Relaxed structures: MnGa2S4

Sheets with different numbers of (0001) layers were taken from layered MnGa2S4, stacked as in the bulk. Each sheet stands free in vacuum, and its atoms and in-plane lattice relaxed.

MnGa2S4 (R3m), spin-polarized, relaxed in PBE+D3(BJ) (VASP):
{"group": "R3m", "cell": {"a": 3.651, "c": 36.167}, "sites": [["Ga", "3a", 0, 0, 0.0009], ["Ga", "3a", 0, 0, 0.2332], ["Mn", "3a", 0, 0, 0.7668], ["S", "3a", 0, 0, 0.1258], ["S", "3a", 0, 0, 0.2952], ["S", "3a", 0, 0, 0.7017], ["S", "3a", 0, 0, 0.8725]]}

A sheet of MnGa2S4 (R3m), 1 layer, spin-polarized, relaxed in PBE+D3(BJ) (VASP):
7
Lattice="3.6492 0 0 -1.8246 3.1603 0 0 0 22.1599" pbc="T T F"
S 1.825 1.053 6.472
Ga 0 0 7.497
S 0 0 9.717
Ga 1.825 1.053 11.157
S 0 2.107 12.382
Mn 0 2.107 14.747
S 1.825 1.053 15.658
